Crystal record: Sn7PbS2Se2Te4 (P1)

Sn7PbS2Se2Te4 was modelled from Pb4SSeTe2 (C2/m; itself made from Pb2STe by substitution) by replacing 87.5% of the Pb by Sn in an ordered pattern.

How was it computed?
VASP relaxed the cell in PBEsol, with PBE PAW potentials (S, Se, Sn_d, Te, Pb_d), a 450 eV cutoff, Gaussian smearing of 0.02 eV. That geometry also served for the hybrid HSEsol (VASP).

Computing times, on virtual CPUs of a shared server
Method | k-points | One run
PBEsol (VASP) | 4×4×4 | 3.8 min on 8 CPUs
r2SCAN (VASP) | 4×4×4 | 3.4 min on 8 CPUs
HSEsol (VASP) | 2×2×2 | 3.4 min on 12 CPUs
One run is the wall time to compute the 16-atom cell from scratch, at fixed geometry with those k-points, plus any analysis of its bands, orbitals and charges, which differs between methods.

The HSEsol k-mesh misses a band edge, which was reached by a step of 0.17 eV along the PBEsol bands. Spin-orbit coupling is left out of the properties listed below, though the crystal holds Pb and Te. The formation energy's elemental references include the S8 molecule.

What does the calculation predict?
Band gap (eV): HSEsol gives 0.02
Formation energy (eV/atom): PBEsol gives −0.370
Volume per atom (Å³): PBEsol gives 28.14

r2SCAN in the program VASP disagrees on the band gap, giving 0.38 eV.

What is known of its stability?
At 0 K, the machine-learned potential MACE-MPA-0 finds almost no stiffness against one strain.

Where are the atoms?
The crystal is triclinic (P1). Its primitive cell in extended XYZ format, in Å:
16
Lattice="7.105 -2.1565 -0.008 -1.2984 4.3149 7.3497 -1.2981 -4.3099 7.3469" pbc="T T T"
S 5.152 -4.218 11.01
S -1.944 2.086 11.008
Se 7.086 -2.155 0.003
Se 5.788 -2.146 7.404
Te 1.87 -2.164 9.18
Te 1.844 2.177 9.148
Te 2.589 0.021 5.53
Te 2.595 -4.321 5.546
Sn 1.145 -0.016 2.752
Sn -0.163 0.003 10.131
Sn 4.004 -4.305 8.34
Sn 4.02 -0.012 8.331
Sn 0.49 2.166 6.333
Sn 0.544 -2.169 6.343
Sn 3.433 -2.159 11.894
Pb 4.721 -2.157 4.549